Monoclinic Ti2Mo5 from first principles

The starting structure is that of Mo (Fm-3m), with 2/7 of the Mo replaced by Ti in one ordered arrangement.

Method
We optimised the atoms and lattice with plane-wave PBEsol, keeping the symmetry. For comparison we relaxed it with the machine-learned potential MACE-MPA-0 and r2SCAN.

Computing times, on virtual CPUs of a shared Intel Xeon (Granite Rapids) server
Method | k-points | One run
PBEsol | 13×13×6 | 2.3 min on 2 CPUs
r2SCAN | 13×13×6 | 1.7 min on 2 CPUs
MACE-MPA-0 | n/a | under 1 s on 1 CPU
One run is the wall time to compute the 7-atom cell from scratch, at fixed geometry with those k-points, plus any analysis of its bands, orbitals and charges, which differs between methods.

The density of states is a broadened average over interpolated bands, and can be 20% or more from the value at the Fermi level itself.

Properties
Method | Formation energy (eV/atom) | Volume per atom (Å³) | Bulk modulus (GPa) | Density of states at E_F (states/eV per atom)
PBEsol | −0.119 | 15.32 | n/a | 0.83
MACE-MPA-0 | −0.117 | 15.87 | 241 | n/a
r2SCAN | −0.107 | 15.69 | n/a | 0.82

It has no band gap in PBEsol, and the states at the Fermi level are mainly Mo d and Ti d.

Stability
At 0 K, MACE-MPA-0 finds no imaginary vibration in a supercell of 56 atoms.

Structure
The crystal is monoclinic (C2/m). Its primitive cell in extended XYZ format, in Å:
7
Lattice="4.903 -1.5611 0.6034 4.903 1.5611 0.6034 0.1969 0 7.0318" pbc="T T T"
Ti 7.124 0 6.856
Ti 2.879 0 1.383
Mo 8.495 0 4.09
Mo 4.354 0 5.548
Mo 0 0 0
Mo 5.649 0 2.691
Mo 1.508 0 4.149